Relaxed structures: YNi2SiP

Films of YNi2SiP with (100) faces were cut to different thicknesses. Each has the bulk's composition, and bare surfaces. The in-plane lattice was held at the bulk's, and all atoms relaxed.

YNi2SiP (I4mm), relaxed in vdW-DF-cx (SIESTA):
{"group": "I4mm", "cell": {"a": 3.884, "c": 9.478}, "sites": [["Ni", "4b", 0, 0.5, 0.2523], ["P", "2a", 0, 0, 0.3782], ["Si", "2a", 0, 0, 0.6245], ["Y", "2a", 0, 0, 0.9994]]}

The (100) surface of YNi2SiP (I4mm), 3.9 Å film, relaxed in r2SCAN (VASP):
10
Lattice="9.4571 0 0 0 3.8847 0 0 0 14.928" pbc="T T F"
P 8.348 1.942 6.234
Ni 7.258 0 6.474
Si 1.304 1.942 6.48
Y 4.529 1.942 6.709
Ni 2.266 0 6.953
Ni 6.995 1.942 7.975
Y 9.257 0 8.219
Si 6.032 0 8.448
Ni 2.529 1.942 8.454
P 3.62 0 8.694

The (100) surface of YNi2SiP (I4mm), 3.9 Å film, relaxed in PBEsol (VASP):
10
Lattice="9.4338 0 0 0 3.8562 0 0 0 14.928" pbc="T T F"
P 8.286 1.928 6.278
Si 1.282 1.928 6.415
Ni 7.214 0 6.54
Y 4.594 1.928 6.732
Ni 2.271 0 6.868
Ni 6.988 1.928 8.06
Y 9.311 0 8.196
Ni 2.497 1.928 8.388
Si 5.999 0 8.513
P 3.569 0 8.651

The (100) surface of YNi2SiP (I4mm), 3.9 Å film, relaxed in vdW-DF-cx (SIESTA):
10
Lattice="9.4776 0 0 0 3.8837 0 0 0 14.928" pbc="T T F"
Si 1.299 1.942 6.319
P 8.278 1.942 6.266
Ni 7.193 0 6.59
Ni 2.312 0 6.794
Y 4.676 1.942 6.758
Ni 7.05 1.942 8.134
Y 9.414 0 8.17
Ni 2.455 1.942 8.339
Si 6.037 0 8.609
P 3.539 0 8.662

The (100) surface of YNi2SiP (I4mm), 5.8 Å film, relaxed in r2SCAN (VASP):
15
Lattice="9.4571 0 0 0 3.8847 0 0 0 16.8561" pbc="T T F"
Si 1.202 1.942 6.325
P 8.27 1.942 6.38
Y 4.731 1.942 6.534
Ni 2.262 0 6.704
Ni 7.248 0 6.653
P 3.57 0 8.428
Si 5.923 0 8.428
Y 9.443 0 8.428
Ni 2.381 1.942 8.428
Ni 7.102 1.942 8.428
Ni 2.262 0 10.152
Ni 7.248 0 10.203
Y 4.731 1.942 10.322
Si 1.202 1.942 10.531
P 8.27 1.942 10.476

The (100) surface of YNi2SiP (I4mm), 5.8 Å film, relaxed in PBEsol (VASP):
15
Lattice="9.4338 0 0 0 3.8562 0 0 0 16.8561" pbc="T T F"
Si 1.188 1.928 6.331
P 8.246 1.928 6.387
Y 4.714 1.928 6.56
Ni 2.264 0 6.703
Ni 7.231 0 6.656
P 3.565 0 8.428
Si 5.906 0 8.428
Y 9.425 0 8.428
Ni 2.372 1.928 8.428
Ni 7.102 1.928 8.428
Ni 2.264 0 10.153
Ni 7.231 0 10.2
Y 4.714 1.928 10.296
Si 1.188 1.928 10.525
P 8.246 1.928 10.469

The (100) surface of YNi2SiP (I4mm), 5.8 Å film, relaxed in vdW-DF-cx (SIESTA):
15
Lattice="9.4776 0 0 0 3.8837 0 0 0 16.8561" pbc="T T F"
Si 1.199 1.942 6.301
P 8.285 1.942 6.353
Ni 7.241 0 6.635
Y 4.747 1.942 6.556
Ni 2.282 0 6.693
P 3.591 0 8.428
Si 5.934 0 8.428
Y 9.462 0 8.428
Ni 2.362 1.942 8.428
Ni 7.153 1.942 8.428
Ni 2.282 0 10.163
Ni 7.241 0 10.221
Y 4.747 1.942 10.3
P 8.285 1.942 10.503
Si 1.199 1.942 10.555

The (100) surface of YNi2SiP (I4mm), 7.7 Å film, relaxed in r2SCAN (VASP):
20
Lattice="9.4571 0 0 0 3.8847 0 0 0 18.7841" pbc="T T F"
Si 1.191 1.942 6.324
P 8.26 1.942 6.403
Y 4.761 1.942 6.533
Ni 7.213 0 6.633
Ni 2.27 0 6.677
P 3.583 0 8.411
Si 5.929 0 8.417
Y 9.438 0 8.398
Ni 2.364 1.942 8.393
Ni 7.13 1.942 8.46
Ni 2.402 0 10.324
Ni 7.092 0 10.391
Si 1.2 1.942 10.367
Y 4.709 1.942 10.386
P 8.312 1.942 10.374
Ni 6.999 1.942 12.107
Ni 2.485 1.942 12.151
Y 0.033 0 12.251
P 3.532 0 12.381
Si 5.919 0 12.46

The (100) surface of YNi2SiP (I4mm), 7.7 Å film, relaxed in PBEsol (VASP):
20
Lattice="9.4338 0 0 0 3.8562 0 0 0 18.7841" pbc="T T F"
Si 1.18 1.928 6.343
P 8.245 1.928 6.413
Ni 7.201 0 6.641
Y 4.725 1.928 6.564
Ni 2.277 0 6.687
P 3.575 0 8.426
Si 5.906 0 8.422
Y 9.418 0 8.409
Ni 2.362 1.928 8.407
Ni 7.121 1.928 8.45
Ni 2.404 0 10.334
Ni 7.079 0 10.377
Si 1.19 1.928 10.362
Y 4.701 1.928 10.375
P 8.292 1.928 10.358
Ni 2.484 1.928 12.143
Ni 6.993 1.928 12.097
Y 0.008 0 12.22
P 3.528 0 12.371
Si 5.897 0 12.441

The (100) surface of YNi2SiP (I4mm), 7.7 Å film, relaxed in vdW-DF-cx (SIESTA):
20
Lattice="9.4776 0 0 0 3.8837 0 0 0 18.7841" pbc="T T F"
Si 1.197 1.942 6.296
P 8.274 1.942 6.367
Ni 7.215 0 6.629
Y 4.761 1.942 6.553
Ni 2.295 0 6.665
P 3.599 0 8.425
Si 5.926 0 8.433
Y 9.464 0 8.392
Ni 2.371 1.942 8.395
Ni 7.149 1.942 8.441
Ni 2.411 0 10.343
Ni 7.109 0 10.389
Si 1.187 1.942 10.352
Y 4.725 1.942 10.392
P 8.338 1.942 10.359
Ni 7.033 1.942 12.119
Y 0.023 0 12.231
Ni 2.476 1.942 12.155
P 3.535 0 12.417
Si 5.936 0 12.488
